Crystal record: CeNiPb (P63/mmc)

CeNiPb was built from CeNiGe (P63/mmc) by replacing Ge by Pb.

How was it computed?
VASP relaxed the cell in PBEsol, with PBE PAW potentials (Ni, Ce, Pb_d), a 500 eV cutoff, Gaussian smearing of 0.02 eV. That geometry also served for the hybrid HSE06 (VASP). A copy was also relaxed with the machine-learned potential PET-OMat-S and r2SCAN (VASP).

Computing times, on virtual CPUs of a shared AMD EPYC server
Method | k-points | One run
PBEsol (VASP) | 7×7×3 | 4.2 min on 1 CPU
r2SCAN (VASP) | 7×7×3 | 3.2 min on 2 CPUs
TASK (VASP) | 7×7×3 | 7.6 min on 1 CPU
HSE06 (VASP) | 4×4×2 | 8.7 min on 8 CPUs
MN12-SX (VASP) | 4×4×2 | 11 min on 8 CPUs
PET-OMat-S | n/a | under 1 s on 1 CPU
One run is the wall time to compute the 6-atom cell from scratch, at fixed geometry with those k-points, plus any analysis of its bands, orbitals and charges, which differs between methods.

A machine-learned potential finds that this structure, once disturbed, distorts and gains at least 45 meV per atom. The properties listed below are for a state with no moment on Ni. Spin-orbit coupling is left out of the properties listed below, though the crystal holds Pb. Optical values are for the mean permittivity over polarisations, from direct transitions, broadened by 0.1 eV or more, and lack excitons, local fields and phonons. They have a k-mesh of their own (12×12×6), which can leave them a few per cent off. Free electrons have Gaussian fillings of 0.2 eV here, and an assumed damping of 0.1 eV. In tests on known metals, the reflectance of orange or red light was typically 5 points off, but up to 30 in coloured ones such as copper and gold. In tests on known crystals, the index and extinction at 193 nm were typically 0.1 off, and at times 0.6. A method whose gap is too narrow can find absorption in a crystal that is really transparent at that wavelength.

Where are the atoms?
The crystal is hexagonal (P63/mmc). Its primitive cell in extended XYZ format, in Å:
6
Lattice="4.5264 0 0 -2.2632 3.92 0 0 0 7.3651" pbc="T T T"
Ni 0 2.613 1.841
Ni 2.263 1.307 5.524
Pb 0 2.613 5.524
Pb 2.263 1.307 1.841
Ce 0 0 0
Ce 0 0 3.683

What does the calculation predict?
Property | Method and value
Band gap (eV) | PBEsol gives 0.00, HSE06 gives 0.39
Formation energy (eV/atom) | PBEsol gives −0.298, PET-OMat-S gives −0.321, r2SCAN gives −0.370
Volume per atom (Å³) | PBEsol gives 21.78, PET-OMat-S gives 22.75, r2SCAN gives 22.69
Reflectance at 589 nm (%) | PBEsol gives 51.9
Refractive index at 589 nm | PBEsol gives 3.14
Extinction coefficient at 193 nm | PBEsol gives 2.42

It has no band gap in PBEsol. PBEsol in the program GPAW has no result, as it didn't converge within the allowed steps.

What is known of its stability?
At 0 K, r2SCAN finds it unstable, with imaginary vibration at the zone centre (down to 76i cm⁻¹).